Relaxed structures: CaCH2O3Cl

One point defect at a time was put into CaCH2O3Cl: Ca vacancy; C interstitial. The perfect cell has 32 atoms. Its lattice was held, and the atoms relaxed.

CaCH2O3Cl (C2/m), relaxed in PBEsol (CP2K):
{"group": "C2/m", "cell": {"a": 9.782, "b": 7.323, "c": 6.928, "beta": 130.99}, "sites": [["C", "4h", 0, 0.3943, 0.5], ["Ca", "4i", 0.1337, 0, 0.3829], ["Cl", "4i", 0.2394, 0, 0.8802], ["H", "8j", 0.0934, 0.2773, 0.0323], ["O", "4g", 0, 0.1915, 0], ["O", "8j", 0.1132, 0.3161, 0.4935]]}

A neutral Ca vacancy in CaCH2O3Cl (C2/m), 32-atom cell, relaxed in r2SCAN (VASP):
31
Lattice="4.5914 0 -5.1959 0 -7.3279 0 -5.2141 0 -5.2657" pbc="T T T"
O -1.801 -5.014 -7.923
O -1.801 -2.314 -7.923
C 1.981 -5.949 -7.826
C 1.981 -1.379 -7.826
O 0.823 -5.978 -7.717
O 0.823 -1.35 -7.717
Ca -0.082 -3.664 -7.154
Cl 2.424 -3.664 -6.118
Cl -2.27 0 -5.489
H -1.039 -5.769 -5.392
H -1.039 -1.559 -5.392
H -4.714 -5.183 -5.172
O -0.31 -5.109 -5.233
O -0.31 -2.218 -5.233
H -4.714 -2.145 -5.172
H 0.479 -5.689 -5.095
H 0.479 -1.639 -5.095
H 3.84 -6.09 -4.863
H 3.84 -1.238 -4.863
Cl 1.763 0 -4.738
Cl -3.189 -3.664 -4.483
Ca -0.608 -3.664 -3.302
O -1.448 -5.99 -2.761
O -1.448 -1.338 -2.761
O 1.173 -5.009 -2.655
C 2.306 -4.44 -2.678
C 2.306 -2.888 -2.678
O 1.173 -2.319 -2.655
Ca 0.924 0 -1.946
O -0.002 -5.932 -0.264
O -0.002 -1.396 -0.264

A neutral Ca vacancy in CaCH2O3Cl (C2/m), 32-atom cell, relaxed in PBE (VASP):
31
Lattice="4.6456 0 -5.3878 0 -7.4137 0 -5.2212 0 -5.412" pbc="T T T"
C 1.994 -6.005 -8.095
C 1.994 -1.409 -8.095
O -1.813 -5.063 -8.031
O -1.813 -2.35 -8.031
O 0.833 -6.052 -7.939
O 0.833 -1.362 -7.939
Ca -0.063 -3.707 -7.324
Cl 2.494 -3.707 -6.427
Cl -2.199 0 -5.652
H -0.978 -5.855 -5.541
H -0.978 -1.558 -5.541
O -0.257 -5.172 -5.379
O -0.257 -2.242 -5.379
H -4.72 -5.265 -5.35
H -4.72 -2.149 -5.35
H 3.89 -6.214 -5.2
H 0.545 -5.744 -5.223
H 0.545 -1.67 -5.223
H 3.89 -1.2 -5.2
Cl 1.863 0 -4.836
Cl -3.279 -3.707 -4.537
Ca -0.621 -3.707 -3.441
O -1.489 -6.055 -2.887
O -1.489 -1.359 -2.887
O 1.165 -5.063 -2.778
O 1.165 -2.351 -2.778
C 2.3 -4.484 -2.722
C 2.3 -2.93 -2.722
Ca 1.067 0 -2.014
O 0.032 -6.014 -0.36
O 0.032 -1.399 -0.36

A neutral Ca vacancy in CaCH2O3Cl (C2/m), 32-atom cell, relaxed in PBEsol (CP2K):
31
Lattice="4.581 0 -5.1976 0 -7.3231 0 -5.2006 0 -5.2659" pbc="T T T"
O -1.8 -5.034 -7.882
O -1.8 -2.289 -7.882
C 1.948 -5.931 -7.803
C 1.948 -1.393 -7.803
O 0.775 -5.981 -7.704
O 0.775 -1.342 -7.704
Ca -0.099 -3.662 -7.114
Cl 2.392 -3.662 -6.13
H -1.043 -5.799 -5.369
H -1.043 -1.524 -5.369
Cl -2.247 0 -5.435
H -4.644 -5.195 -5.176
O -0.313 -5.106 -5.206
O -0.313 -2.217 -5.206
H -4.644 -2.128 -5.176
H 0.498 -5.691 -5.064
H 0.498 -1.632 -5.064
H 3.845 -6.101 -4.944
H 3.845 -1.222 -4.944
Cl 1.784 0 -4.75
Cl -3.222 -3.662 -4.459
Ca -0.638 -3.662 -3.287
O -1.458 -5.983 -2.745
O 1.149 -5.008 -2.708
C 2.294 -4.435 -2.689
C 2.294 -2.888 -2.689
O 1.149 -2.315 -2.708
O -1.458 -1.34 -2.745
Ca 1.032 0 -1.967
O 0.023 -5.905 -0.348
O 0.023 -1.418 -0.348

A neutral C interstitial in CaCH2O3Cl (C2/m), 32-atom cell, relaxed in r2SCAN (VASP):
33
Lattice="4.5914 0 -5.1959 0 -7.3279 0 -5.2141 0 -5.2657" pbc="T T T"
O -0.637 -5.794 -10.443
Ca -1.193 -7.258 -8.462
O -1.839 -2.34 -7.978
O -1.782 -5.008 -7.89
C 1.808 -6.462 -7.758
O 0.762 -5.764 -7.828
C -2.907 -4.464 -7.83
C -2.935 -2.93 -7.8
C 1.546 -0.588 -7.67
O 0.381 -1.165 -7.487
Ca 0.081 -3.578 -7.307
Cl 2.595 -3.503 -6.002
Cl -2.333 -0.016 -5.835
H -1.049 -5.773 -5.46
H 3.841 -5.185 -5.402
H -1.046 -1.86 -5.438
O -0.293 -5.172 -5.264
O -0.291 -2.464 -5.282
H 3.801 -1.92 -5.335
H 0.451 -1.832 -5.171
O 4.544 -1.294 -5.179
H 0.456 -5.799 -5.143
H -4.49 -1.879 -5.085
H -4.483 -5.201 -5.018
Cl -3.14 -3.455 -4.546
Cl 1.635 -0.068 -4.509
Ca -0.67 -3.898 -3.285
O -0.818 -1.432 -3.126
C -1.923 -1.151 -2.815
O -1.574 -6.036 -2.595
O 1.195 -5.065 -2.52
O 1.164 -2.407 -2.327
Ca 0.542 -7.255 -1.887

A neutral C interstitial in CaCH2O3Cl (C2/m), 32-atom cell, relaxed in PBE (VASP):
33
Lattice="4.6456 0 -5.3878 0 -7.4137 0 -5.2212 0 -5.412" pbc="T T T"
O -0.585 -5.848 -10.779
Ca -1.163 -7.346 -8.738
O -1.827 -2.391 -8.196
O 0.803 -5.825 -8.051
O -1.762 -5.073 -8.124
C -2.897 -4.53 -8.067
C 1.853 -6.532 -8.007
C -2.93 -2.986 -8.03
C 1.597 -0.584 -7.955
O 0.427 -1.17 -7.768
Ca 0.125 -3.606 -7.529
Cl 2.691 -3.517 -6.289
Cl -2.298 -0.027 -6.074
H -1.029 -5.859 -5.629
H 3.904 -5.229 -5.619
H -1.004 -1.877 -5.624
H 3.862 -1.937 -5.566
O -0.248 -2.494 -5.465
O -0.276 -5.25 -5.398
O 4.599 -1.298 -5.371
H 0.473 -5.89 -5.256
H 0.498 -1.857 -5.317
H -4.496 -1.892 -5.203
H -4.487 -5.244 -5.148
Cl -3.172 -3.484 -4.614
Cl 1.65 -0.081 -4.612
Ca -0.671 -3.961 -3.403
O -0.813 -1.42 -3.28
C -1.925 -1.142 -2.956
O -1.575 -6.103 -2.653
O 1.207 -5.138 -2.618
O 1.165 -2.463 -2.42
Ca 0.554 -7.343 -1.931

A neutral C interstitial in CaCH2O3Cl (C2/m), 32-atom cell, relaxed in PBEsol (CP2K):
33
Lattice="4.581 0 -5.1976 0 -7.3231 0 -5.2006 0 -5.2659" pbc="T T T"
O -0.63 -5.784 -10.45
Ca -1.191 -7.26 -8.471
O -1.829 -2.335 -7.98
O 0.745 -5.758 -7.853
O -1.769 -5.014 -7.874
C 1.805 -6.456 -7.762
C -2.906 -4.466 -7.828
C -2.933 -2.933 -7.793
C 1.544 -0.592 -7.664
O 0.369 -1.166 -7.473
Ca 0.082 -3.575 -7.297
Cl 2.608 -3.48 -6.028
Cl -2.306 -0.032 -5.838
H -1.059 -5.794 -5.471
H -1.056 -1.83 -5.459
H 3.828 -5.16 -5.433
H 3.791 -1.943 -5.35
O -0.293 -5.171 -5.27
O -0.3 -2.464 -5.282
H 0.456 -1.814 -5.166
O 4.539 -1.296 -5.167
H 0.461 -5.821 -5.124
H -4.46 -1.899 -5.054
H -4.46 -5.172 -5.008
Cl -3.148 -3.434 -4.533
Cl 1.618 -0.081 -4.506
Ca -0.678 -3.898 -3.299
O -0.785 -1.39 -3.163
C -1.907 -1.164 -2.819
O -1.558 -6.018 -2.589
O 1.174 -5.076 -2.534
O 1.143 -2.404 -2.305
Ca 0.553 -7.26 -1.867
